Relaxed structures: FeSe

Sheets with different numbers of (001) layers were taken from layered FeSe, stacked as in the bulk. Each sheet stands free in vacuum, and its atoms and in-plane lattice relaxed.

A sheet of FeSe (P4/nmm), 1 layer, relaxed in rev-vdW-DF2 (VASP) (doubtful):
4
Lattice="3.6361 0 0 0 3.6361 0 0 0 15.8078" pbc="T T F"
Se 0 1.818 6.496
Fe 0 0 7.904
Fe 1.818 1.818 7.904
Se 1.818 0 9.312

A sheet of FeSe (P4/nmm), 2 layers, relaxed in rev-vdW-DF2 (VASP) (doubtful):
8
Lattice="3.6378 0 0 0 3.6378 0 0 0 21.2802" pbc="T T F"
Se 0 1.819 6.483
Fe 0 0 7.891
Fe 1.819 1.819 7.891
Se 1.819 0 9.298
Se 0 1.819 11.983
Fe 0 0 13.389
Fe 1.819 1.819 13.389
Se 1.819 0 14.797

A sheet of FeSe (P4/nmm), 3 layers, relaxed in rev-vdW-DF2 (VASP) (doubtful):
12
Lattice="3.638 0 0 0 3.638 0 0 0 26.7526" pbc="T T F"
Se 0 1.819 6.47
Fe 0 0 7.877
Fe 1.819 1.819 7.877
Se 1.819 0 9.284
Se 0 1.819 11.969
Fe 0 0 13.376
Fe 1.819 1.819 13.376
Se 1.819 0 14.783
Se 0 1.819 17.469
Fe 0 0 18.875
Fe 1.819 1.819 18.875
Se 1.819 0 20.283
